Relaxed structures: Ta5V2C7

The amount of P in Ta5V2C7 was varied, by putting it in place of one C atom (site 4 of 4) in cells of 42 and 14 atoms. In each cell the atoms and the lattice relaxed.

P substituting for C (site 4 of 4) in Ta5V2C7 (R-3m), 4.76% P, relaxed in r2SCAN:
42
Lattice="-0.0006 5.4285 0.0001 4.7003 2.7137 0.0002 -1.5672 -0.9048 -17.7098" pbc="T T T"
C 1.566 0.906 -16.458
C 0 3.618 -16.458
P 3.132 3.618 -16.232
V 1.316 2.57 -15.181
V 0.248 5.284 -15.18
V 3.133 5.715 -15.18
C -0.029 1.793 -14.005
C 3.134 1.843 -14.006
C 1.595 4.507 -14.006
Ta 3.133 3.618 -12.802
Ta 0 3.62 -12.698
Ta 1.567 6.333 -12.698
C 1.561 2.711 -11.432
C 0.004 5.427 -11.433
C 3.134 5.433 -11.433
Ta -0.016 1.8 -10.119
Ta 3.133 1.826 -10.114
Ta 1.58 4.515 -10.114
C 1.566 0.905 -8.839
C -0.001 3.618 -8.839
C 3.133 3.619 -8.833
Ta -0.002 0.003 -7.562
Ta 1.569 2.716 -7.562
Ta 3.134 5.425 -7.562
C -0.001 1.809 -6.246
C 3.133 1.809 -6.244
C 1.566 4.523 -6.244
Ta 1.56 0.907 -4.931
Ta -0.002 3.612 -4.931
Ta 3.138 3.622 -4.922
C 1.57 2.716 -3.685
C -0.002 5.425 -3.685
C 3.129 5.429 -3.684
V 1.556 4.529 -2.552
V 3.133 7.226 -2.552
V 0.007 1.814 -2.49
C 1.544 0.918 -1.346
C 0 3.593 -1.346
C 3.156 3.632 -1.346
Ta 1.641 2.757 -0.13
Ta 0.002 5.343 -0.129
Ta 3.06 5.473 -0.129

P substituting for C (site 4 of 4) in Ta5V2C7 (R-3m), 4.76% P, relaxed in PBEsol:
42
Lattice="-0.0005 5.3971 0 4.6732 2.6981 0 -1.5576 -0.8993 -17.601" pbc="T T T"
C 1.558 0.901 -16.357
C 0.001 3.598 -16.357
P 3.115 3.597 -16.101
V 1.308 2.554 -15.091
V 0.249 5.254 -15.091
V 3.115 5.684 -15.091
C -0.043 1.774 -13.94
C 3.116 1.849 -13.941
C 1.601 4.473 -13.941
Ta 3.115 3.598 -12.701
Ta 0 3.599 -12.638
Ta 1.558 6.296 -12.638
C 1.551 2.695 -11.368
C 0.006 5.394 -11.368
C 3.116 5.404 -11.368
Ta -0.01 1.793 -10.06
Ta 3.115 1.809 -10.058
Ta 1.566 4.492 -10.058
C 1.557 0.9 -8.785
C 0 3.597 -8.785
C 3.116 3.598 -8.782
Ta 0 0 -7.511
Ta 1.559 2.699 -7.51
Ta 3.116 5.397 -7.511
C -0.001 1.799 -6.202
C 3.115 1.799 -6.2
C 1.557 4.497 -6.2
Ta 1.554 0.9 -4.898
Ta -0.001 3.594 -4.898
Ta 3.117 3.599 -4.893
C 1.56 2.7 -3.645
C -0.002 5.396 -3.645
C 3.113 5.396 -3.645
V 0.008 1.804 -2.486
V 1.549 4.502 -2.522
V 3.115 7.186 -2.522
C 1.539 0.911 -1.346
C 0 3.576 -1.346
C 3.135 3.609 -1.347
Ta 1.622 2.736 -0.124
Ta 0.002 5.322 -0.124
Ta 3.052 5.437 -0.124

P substituting for C (site 4 of 4) in Ta5V2C7 (R-3m), 4.76% P, relaxed in r2SCAN+SOC:
42
Lattice="-0.0006 5.4266 0.0001 4.6987 2.7128 0.0002 -1.5667 -0.9046 -17.7073" pbc="T T T"
C 1.566 0.906 -16.456
C 0.001 3.617 -16.456
P 3.131 3.617 -16.23
V 1.316 2.569 -15.178
V 0.248 5.283 -15.177
V 3.132 5.714 -15.177
C -0.029 1.792 -14.001
C 3.133 1.842 -14.003
C 1.595 4.505 -14.003
Ta 3.132 3.617 -12.799
Ta 0 3.619 -12.694
Ta 1.567 6.33 -12.694
C 1.561 2.71 -11.43
C 0.004 5.425 -11.43
C 3.133 5.431 -11.43
Ta -0.016 1.8 -10.117
Ta 3.131 1.824 -10.112
Ta 1.579 4.513 -10.112
C 1.566 0.904 -8.838
C -0.001 3.617 -8.838
C 3.132 3.617 -8.831
Ta -0.002 0.002 -7.561
Ta 1.568 2.714 -7.561
Ta 3.133 5.423 -7.561
C -0.001 1.808 -6.245
C 3.132 1.808 -6.244
C 1.565 4.521 -6.244
Ta 1.559 0.907 -4.931
Ta -0.002 3.61 -4.931
Ta 3.137 3.62 -4.923
C 1.569 2.715 -3.685
C -0.002 5.423 -3.685
C 3.128 5.427 -3.685
V 1.556 4.526 -2.553
V 3.131 7.224 -2.553
V 0.007 1.813 -2.489
C 1.543 0.918 -1.346
C 0 3.591 -1.346
C 3.156 3.631 -1.345
Ta 1.641 2.756 -0.129
Ta 0.002 5.34 -0.13
Ta 3.059 5.472 -0.13

P substituting for C (site 4 of 4) in Ta5V2C7 (R-3m), 4.76% P, relaxed in HSE06:
42
Lattice="-0.0006 5.4066 0.0002 4.6814 2.7028 0.0004 -1.5615 -0.9015 -17.6163" pbc="T T T"
C 1.56 0.903 -16.371
C 0.001 3.603 -16.371
P 3.119 3.603 -16.115
V 1.298 2.552 -15.112
V 0.26 5.256 -15.111
V 3.121 5.707 -15.111
C -0.031 1.784 -13.953
C 3.121 1.838 -13.955
C 1.591 4.487 -13.955
Ta 3.12 3.604 -12.745
Ta -0.001 3.606 -12.64
Ta 1.561 6.306 -12.64
C 1.553 2.699 -11.381
C 0.004 5.405 -11.382
C 3.121 5.412 -11.382
Ta -0.019 1.792 -10.066
Ta 3.119 1.82 -10.06
Ta 1.575 4.495 -10.06
C 1.559 0.901 -8.792
C -0.001 3.603 -8.792
C 3.121 3.604 -8.783
Ta -0.005 0.004 -7.521
Ta 1.565 2.706 -7.521
Ta 3.122 5.4 -7.521
C -0.002 1.801 -6.203
C 3.12 1.802 -6.202
C 1.56 4.504 -6.202
Ta 1.555 0.902 -4.892
Ta -0.002 3.599 -4.892
Ta 3.124 3.606 -4.874
C 1.561 2.704 -3.644
C -0.003 5.404 -3.644
C 3.117 5.406 -3.644
V 0.012 1.809 -2.481
V 1.545 4.512 -2.534
V 3.119 7.191 -2.534
C 1.541 0.913 -1.345
C 0.001 3.581 -1.345
C 3.141 3.616 -1.345
Ta 1.629 2.743 -0.128
Ta 0.003 5.327 -0.129
Ta 3.053 5.449 -0.129

P substituting for C (site 4 of 4) in Ta5V2C7 (R-3m), 4.76% P, relaxed in HSEsol:
42
Lattice="-0.0004 5.3772 0.0001 4.6562 2.6882 0.0002 -1.5526 -0.8964 -17.5205" pbc="T T T"
C 1.552 0.898 -16.281
C 0.001 3.584 -16.281
P 3.103 3.584 -16.019
V 1.293 2.539 -15.031
V 0.257 5.229 -15.031
V 3.104 5.674 -15.031
C -0.034 1.773 -13.885
C 3.104 1.833 -13.887
C 1.587 4.461 -13.887
Ta 3.104 3.584 -12.669
Ta 0 3.587 -12.58
Ta 1.553 6.272 -12.58
C 1.545 2.685 -11.322
C 0.005 5.375 -11.323
C 3.105 5.383 -11.323
Ta -0.016 1.783 -10.013
Ta 3.103 1.808 -10.007
Ta 1.565 4.472 -10.007
C 1.551 0.896 -8.745
C -0.001 3.584 -8.745
C 3.104 3.585 -8.737
Ta -0.004 0.004 -7.479
Ta 1.556 2.691 -7.478
Ta 3.105 5.372 -7.479
C -0.002 1.792 -6.167
C 3.103 1.793 -6.166
C 1.552 4.48 -6.166
Ta 1.548 0.896 -4.863
Ta -0.002 3.581 -4.863
Ta 3.106 3.586 -4.848
C -0.002 -0.001 -3.617
C 1.553 2.689 -3.618
C 3.102 5.376 -3.617
V 0.009 1.798 -2.473
V 1.538 4.489 -2.514
V 3.104 7.154 -2.514
C 1.533 0.908 -1.341
C 0 3.563 -1.341
C 3.123 3.595 -1.34
Ta 1.616 2.725 -0.126
Ta 0.002 5.302 -0.126
Ta 3.04 5.417 -0.126

P substituting for C (site 4 of 4) in Ta5V2C7 (R-3m), 14.3% P, relaxed in r2SCAN:
14
Lattice="1.5692 2.718 0 -1.5692 2.718 0 0 -1.812 18.4361" pbc="T T T"
P 0 1.812 1.333
V 0 3.624 3.121
C 0 0 4.089
Ta 0 1.812 5.38
C 0 3.624 6.712
Ta 0 0 8.028
C 0 1.812 9.28
Ta 0 3.624 10.561
C 0 0 11.891
Ta 0 1.812 13.185
C 0 3.624 14.425
V 0 0 15.606
C 0 1.812 16.771
Ta 0 3.624 17.888

P substituting for C (site 4 of 4) in Ta5V2C7 (R-3m), 14.3% P, relaxed in PBEsol:
14
Lattice="1.5573 2.6974 0 -1.5573 2.6974 0 0 -1.7982 18.3923" pbc="T T T"
P 0 1.798 1.345
V 0 3.596 3.117
C 0 0 4.08
Ta 0 1.798 5.376
C 0 3.596 6.696
Ta 0 0 8.005
C 0 1.798 9.261
Ta 0 3.596 10.542
C 0 0 11.862
Ta 0 1.798 13.146
C 0 3.596 14.401
V 0 0 15.564
C 0 1.798 16.707
Ta 0 3.596 17.841

P substituting for C (site 4 of 4) in Ta5V2C7 (R-3m), 14.3% P, relaxed in r2SCAN+SOC:
14
Lattice="1.5685 2.7168 0 -1.5685 2.7168 0 0 -1.8112 18.4353" pbc="T T T"
P 0 1.811 1.333
V 0 3.622 3.121
C 0 0 4.09
Ta 0 1.811 5.382
C 0 3.622 6.712
Ta 0 0 8.028
C 0 1.811 9.28
Ta 0 3.622 10.56
C 0 0 11.89
Ta 0 1.811 13.184
C 0 3.622 14.423
V 0 0 15.604
C 0 1.811 16.77
Ta 0 3.622 17.886

P substituting for C (site 4 of 4) in Ta5V2C7 (R-3m), 14.3% P, relaxed in HSE06:
14
Lattice="1.5619 2.7052 0 -1.5619 2.7052 0 0 -1.8035 18.3619" pbc="T T T"
P 0 1.803 1.339
V 0 3.607 3.108
C 0 0 4.061
Ta 0 1.803 5.349
C 0 3.607 6.683
Ta 0 0 7.996
C 0 1.803 9.244
Ta 0 3.607 10.521
C 0 0 11.854
Ta 0 1.803 13.144
C 0 3.607 14.381
V 0 0 15.544
C 0 1.803 16.687
Ta 0 3.607 17.804

P substituting for C (site 4 of 4) in Ta5V2C7 (R-3m), 14.3% P, relaxed in HSEsol:
14
Lattice="1.5528 2.6895 0 -1.5528 2.6895 0 0 -1.793 18.274" pbc="T T T"
P 0 1.793 1.339
V 0 3.586 3.091
C 0 0 4.036
Ta 0 1.793 5.324
C 0 3.586 6.649
Ta 0 0 7.956
C 0 1.793 9.199
Ta 0 3.586 10.472
C 0 0 11.798
Ta 0 1.793 13.08
C 0 3.586 14.318
V 0 0 15.472
C 0 1.793 16.602
Ta 0 3.586 17.719
